Relaxed structures: RuPt2Ni2Al5

One point defect at a time was put into RuPt2Ni2Al5: Ni vacancy (14-fold site); Pt-on-Ni antisite (14-fold site); Pt vacancy (next to 8 Al, 1 Ni, 4 Pt and 1 Ru). The perfect cell has 40 atoms. Its lattice was held, and the atoms relaxed.

RuPt2Ni2Al5 (P4mm), relaxed in r2SCAN+rVV10:
{"group": "P4mm", "cell": {"a": 2.995, "c": 14.528}, "sites": [["Al", "1b", 0.5, 0.5, 0.0918], ["Al", "1b", 0.5, 0.5, 0.3096], ["Al", "1b", 0.5, 0.5, 0.5017], ["Al", "1b", 0.5, 0.5, 0.6912], ["Al", "1b", 0.5, 0.5, 0.9059], ["Ni", "1a", 0, 0, 0.5999], ["Ni", "1a", 0, 0, 0.9999], ["Pt", "1a", 0, 0, 0.1983], ["Pt", "1a", 0, 0, 0.7968], ["Ru", "1a", 0, 0, 0.4049]]}

A neutral Ni vacancy (14-fold site) in RuPt2Ni2Al5 (P4mm), 40-atom cell, relaxed in r2SCAN:
{"group": "I4mm", "cell": {"a": 6.004, "c": 29.12}, "sites": [["Al", "8c", 0.2447, 0.2447, 0.1548], ["Al", "8c", 0.2449, 0.2449, 0.2486], ["Al", "8c", 0.2481, 0.2481, 0.5473], ["Al", "8c", 0.2482, 0.2482, 0.8448], ["Al", "8c", 0.2494, 0.2494, 0.4542], ["Ni", "2a", 0, 0, 0.5005], ["Ni", "2a", 0, 0, 0.6998], ["Ni", "2a", 0, 0, 0.9997], ["Ni", "4b", 0, 0.5, 0.0005], ["Ni", "4b", 0, 0.5, 0.1996], ["Pt", "2a", 0, 0, 0.0989], ["Pt", "2a", 0, 0, 0.4021], ["Pt", "2a", 0, 0, 0.6031], ["Pt", "2a", 0, 0, 0.9015], ["Pt", "4b", 0, 0.5, 0.1021], ["Pt", "4b", 0, 0.5, 0.4005], ["Ru", "2a", 0, 0, 0.2996], ["Ru", "2a", 0, 0, 0.7965], ["Ru", "4b", 0, 0.5, 0.2968]]}

A neutral Ni vacancy (14-fold site) in RuPt2Ni2Al5 (P4mm), 40-atom cell, relaxed in PBEsol:
{"group": "I4mm", "cell": {"a": 5.997, "c": 29.061}, "sites": [["Al", "8c", 0.2442, 0.2442, 0.1549], ["Al", "8c", 0.2447, 0.2447, 0.2485], ["Al", "8c", 0.2478, 0.2478, 0.5473], ["Al", "8c", 0.2481, 0.2481, 0.845], ["Al", "8c", 0.2495, 0.2495, 0.4542], ["Ni", "2a", 0, 0, 0.5003], ["Ni", "2a", 0, 0, 0.6998], ["Ni", "2a", 0, 0, 0.9997], ["Ni", "4b", 0, 0.5, 0.0004], ["Ni", "4b", 0, 0.5, 0.1997], ["Pt", "2a", 0, 0, 0.0986], ["Pt", "2a", 0, 0, 0.402], ["Pt", "2a", 0, 0, 0.6032], ["Pt", "2a", 0, 0, 0.9015], ["Pt", "4b", 0, 0.5, 0.1021], ["Pt", "4b", 0, 0.5, 0.4005], ["Ru", "2a", 0, 0, 0.2997], ["Ru", "2a", 0, 0, 0.7965], ["Ru", "4b", 0, 0.5, 0.2968]]}

A neutral Ni vacancy (14-fold site) in RuPt2Ni2Al5 (P4mm), 40-atom cell, relaxed in r2SCAN+rVV10:
{"group": "I4mm", "cell": {"a": 5.99, "c": 29.056}, "sites": [["Al", "8c", 0.2443, 0.2443, 0.1549], ["Al", "8c", 0.2446, 0.2446, 0.2485], ["Al", "8c", 0.248, 0.248, 0.5473], ["Al", "8c", 0.2481, 0.2481, 0.8449], ["Al", "8c", 0.2494, 0.2494, 0.4542], ["Ni", "2a", 0, 0, 0.5005], ["Ni", "2a", 0, 0, 0.6998], ["Ni", "2a", 0, 0, 0.9997], ["Ni", "4b", 0, 0.5, 0.0005], ["Ni", "4b", 0, 0.5, 0.1996], ["Pt", "2a", 0, 0, 0.0988], ["Pt", "2a", 0, 0, 0.402], ["Pt", "2a", 0, 0, 0.6032], ["Pt", "2a", 0, 0, 0.9015], ["Pt", "4b", 0, 0.5, 0.1021], ["Pt", "4b", 0, 0.5, 0.4005], ["Ru", "2a", 0, 0, 0.2996], ["Ru", "2a", 0, 0, 0.7965], ["Ru", "4b", 0, 0.5, 0.2968]]}

A neutral Pt-on-Ni antisite (14-fold site) in RuPt2Ni2Al5 (P4mm), 40-atom cell, relaxed in r2SCAN:
{"group": "I4mm", "cell": {"a": 6.004, "c": 29.12}, "sites": [["Al", "8c", 0.243, 0.243, 0.6533], ["Al", "8c", 0.245, 0.245, 0.7505], ["Al", "8c", 0.249, 0.249, 0.0464], ["Al", "8c", 0.2491, 0.2491, 0.346], ["Al", "8c", 0.2498, 0.2498, 0.954], ["Ni", "2a", 0, 0, 0.4992], ["Ni", "2a", 0, 0, 0.7007], ["Ni", "2a", 0, 0, 0.9998], ["Ni", "4b", 0, 0.5, 0.2003], ["Ni", "4b", 0, 0.5, 0.4996], ["Pt", "2a", 0, 0, 0.0997], ["Pt", "2a", 0, 0, 0.1995], ["Pt", "2a", 0, 0, 0.4013], ["Pt", "2a", 0, 0, 0.598], ["Pt", "2a", 0, 0, 0.9014], ["Pt", "4b", 0, 0.5, 0.1019], ["Pt", "4b", 0, 0.5, 0.4011], ["Ru", "2a", 0, 0, 0.2984], ["Ru", "2a", 0, 0, 0.7994], ["Ru", "4b", 0, 0.5, 0.2983]]}

A neutral Pt-on-Ni antisite (14-fold site) in RuPt2Ni2Al5 (P4mm), 40-atom cell, relaxed in PBEsol:
{"group": "I4mm", "cell": {"a": 5.997, "c": 29.061}, "sites": [["Al", "8c", 0.2429, 0.2429, 0.6533], ["Al", "8c", 0.245, 0.245, 0.7504], ["Al", "8c", 0.2488, 0.2488, 0.0463], ["Al", "8c", 0.249, 0.249, 0.3461], ["Al", "8c", 0.2498, 0.2498, 0.9539], ["Ni", "2a", 0, 0, 0.4991], ["Ni", "2a", 0, 0, 0.7007], ["Ni", "2a", 0, 0, 0.9998], ["Ni", "4b", 0, 0.5, 0.2003], ["Ni", "4b", 0, 0.5, 0.4995], ["Pt", "2a", 0, 0, 0.1], ["Pt", "2a", 0, 0, 0.1996], ["Pt", "2a", 0, 0, 0.4013], ["Pt", "2a", 0, 0, 0.5978], ["Pt", "2a", 0, 0, 0.9014], ["Pt", "4b", 0, 0.5, 0.1017], ["Pt", "4b", 0, 0.5, 0.4011], ["Ru", "2a", 0, 0, 0.2984], ["Ru", "2a", 0, 0, 0.7995], ["Ru", "4b", 0, 0.5, 0.2984]]}

A neutral Pt-on-Ni antisite (14-fold site) in RuPt2Ni2Al5 (P4mm), 40-atom cell, relaxed in r2SCAN+rVV10:
{"group": "I4mm", "cell": {"a": 5.99, "c": 29.056}, "sites": [["Al", "8c", 0.243, 0.243, 0.6533], ["Al", "8c", 0.2449, 0.2449, 0.7504], ["Al", "8c", 0.249, 0.249, 0.0463], ["Al", "8c", 0.2491, 0.2491, 0.346], ["Al", "8c", 0.2498, 0.2498, 0.954], ["Ni", "2a", 0, 0, 0.4992], ["Ni", "2a", 0, 0, 0.7007], ["Ni", "2a", 0, 0, 0.9998], ["Ni", "4b", 0, 0.5, 0.2003], ["Ni", "4b", 0, 0.5, 0.4996], ["Pt", "2a", 0, 0, 0.0998], ["Pt", "2a", 0, 0, 0.1995], ["Pt", "2a", 0, 0, 0.4013], ["Pt", "2a", 0, 0, 0.5981], ["Pt", "2a", 0, 0, 0.9014], ["Pt", "4b", 0, 0.5, 0.1018], ["Pt", "4b", 0, 0.5, 0.4011], ["Ru", "2a", 0, 0, 0.2984], ["Ru", "2a", 0, 0, 0.7994], ["Ru", "4b", 0, 0.5, 0.2983]]}

A neutral Pt vacancy (next to 8 Al, 1 Ni, 4 Pt and 1 Ru) in RuPt2Ni2Al5 (P4mm), 40-atom cell, relaxed in r2SCAN:
{"group": "I4mm", "cell": {"a": 6.004, "c": 29.12}, "sites": [["Al", "8c", 0.2427, 0.2427, 0.4524], ["Al", "8c", 0.2439, 0.2439, 0.3467], ["Al", "8c", 0.2477, 0.2477, 0.7499], ["Al", "8c", 0.2479, 0.2479, 0.0465], ["Al", "8c", 0.2499, 0.2499, 0.6543], ["Ni", "2a", 0, 0, 0.1992], ["Ni", "2a", 0, 0, 0.5025], ["Ni", "2a", 0, 0, 0.6996], ["Ni", "2a", 0, 0, 0.9988], ["Ni", "4b", 0, 0.5, 0.2002], ["Ni", "4b", 0, 0.5, 0.4994], ["Pt", "2a", 0, 0, 0.1012], ["Pt", "2a", 0, 0, 0.6008], ["Pt", "2a", 0, 0, 0.9018], ["Pt", "4b", 0, 0.5, 0.1011], ["Pt", "4b", 0, 0.5, 0.4012], ["Ru", "2a", 0, 0, 0.2961], ["Ru", "2a", 0, 0, 0.7991], ["Ru", "4b", 0, 0.5, 0.2984]]}

A neutral Pt vacancy (next to 8 Al, 1 Ni, 4 Pt and 1 Ru) in RuPt2Ni2Al5 (P4mm), 40-atom cell, relaxed in PBEsol:
{"group": "I4mm", "cell": {"a": 5.997, "c": 29.061}, "sites": [["Al", "8c", 0.242, 0.242, 0.4522], ["Al", "8c", 0.2434, 0.2434, 0.347], ["Al", "8c", 0.2475, 0.2475, 0.7498], ["Al", "8c", 0.2475, 0.2475, 0.0464], ["Al", "8c", 0.2497, 0.2497, 0.6543], ["Ni", "2a", 0, 0, 0.1993], ["Ni", "2a", 0, 0, 0.5026], ["Ni", "2a", 0, 0, 0.6997], ["Ni", "2a", 0, 0, 0.9985], ["Ni", "4b", 0, 0.5, 0.2003], ["Ni", "4b", 0, 0.5, 0.4993], ["Pt", "2a", 0, 0, 0.1014], ["Pt", "2a", 0, 0, 0.6006], ["Pt", "2a", 0, 0, 0.9017], ["Pt", "4b", 0, 0.5, 0.101], ["Pt", "4b", 0, 0.5, 0.4012], ["Ru", "2a", 0, 0, 0.296], ["Ru", "2a", 0, 0, 0.7993], ["Ru", "4b", 0, 0.5, 0.2986]]}

A neutral Pt vacancy (next to 8 Al, 1 Ni, 4 Pt and 1 Ru) in RuPt2Ni2Al5 (P4mm), 40-atom cell, relaxed in r2SCAN+rVV10:
{"group": "I4mm", "cell": {"a": 5.99, "c": 29.056}, "sites": [["Al", "8c", 0.2423, 0.2423, 0.4524], ["Al", "8c", 0.2435, 0.2435, 0.3469], ["Al", "8c", 0.2476, 0.2476, 0.7498], ["Al", "8c", 0.2478, 0.2478, 0.0465], ["Al", "8c", 0.2499, 0.2499, 0.6543], ["Ni", "2a", 0, 0, 0.1992], ["Ni", "2a", 0, 0, 0.5026], ["Ni", "2a", 0, 0, 0.6996], ["Ni", "2a", 0, 0, 0.9987], ["Ni", "4b", 0, 0.5, 0.2001], ["Ni", "4b", 0, 0.5, 0.4995], ["Pt", "2a", 0, 0, 0.1012], ["Pt", "2a", 0, 0, 0.6008], ["Pt", "2a", 0, 0, 0.9018], ["Pt", "4b", 0, 0.5, 0.1011], ["Pt", "4b", 0, 0.5, 0.4012], ["Ru", "2a", 0, 0, 0.296], ["Ru", "2a", 0, 0, 0.7992], ["Ru", "4b", 0, 0.5, 0.2985]]}
